Computed properties of Mg2Al2ZnS6 (C2/m)

Mg2Al2ZnS6 was modelled from Mg2Sc2MnS6 (C2/m) by replacing Sc by Al, then replacing Mn by Zn.

We optimised the atoms and lattice with plane-wave r2SCAN in VASP, keeping the symmetry. We then ran the hybrid HSE06 (VASP) on the result. For comparison we relaxed it with PBEsol (VASP) and the machine-learned potential PET-OMat-S.

Computing times, on virtual CPUs of a shared Intel Xeon server
Method | k-points | One run
r2SCAN (VASP) | 6×6×6 | not given
r2SCAN (GPAW) | 6×6×6 | 8.1 min on 8 CPUs
PBEsol (VASP) | 6×6×6 | not given
SCAN (VASP) | 6×6×6 | not given
HSE06 (VASP) | 6×6×6 | not given
PET-OMat-S | n/a | under 1 s on 1 CPU
One run is the wall time to compute the 11-atom cell from scratch, at fixed geometry with those k-points, plus any analysis of its bands, orbitals and charges, which differs between methods. HSE06 (VASP) takes its exact exchange from every second k-point along each axis.

The formation energy's elemental references include the S8 molecule.

data_Mg2Al2ZnS6
_symmetry_space_group_name_H-M 'C2/m'
_symmetry_Int_Tables_number 12
_cell_length_a 6.073
_cell_length_b 10.831
_cell_length_c 6.263
_cell_angle_alpha 90
_cell_angle_beta 108.6
_cell_angle_gamma 90
loop_
_atom_site_label
_atom_site_fract_x
_atom_site_fract_y
_atom_site_fract_z
Mg1 0 0.1618 0
S1 0.2585 0 0.2805
S2 0.2514 0.3211 0.2663
Al1 0 0.3297 0.5
Zn1 0 0 0.5

Mg has 6 S at 2.54 to 2.62 Å; Al has 6 S at 2.38 to 2.48 Å; Zn has 6 S at 2.39 to 2.60 Å.

Property | Method and value
Band gap (eV) | r2SCAN gives 2.37, HSE06 gives 2.85, PBEsol gives 1.79
Formation energy (eV/atom) | r2SCAN gives −1.277, PBEsol gives −1.129, PET-OMat-S gives −1.075
Volume per atom (Å³) | r2SCAN gives 17.75, PBEsol gives 17.54, PET-OMat-S gives 18.16
Bulk modulus (GPa) | PET-OMat-S gives 62
Harmonic-mean hole mass (m_e) | r2SCAN gives 0.74, PBEsol gives 0.71

In r2SCAN the gap is direct; the valence edge is mainly S p.

At 0 K, PET-OMat-S finds no imaginary vibration at the zone centre.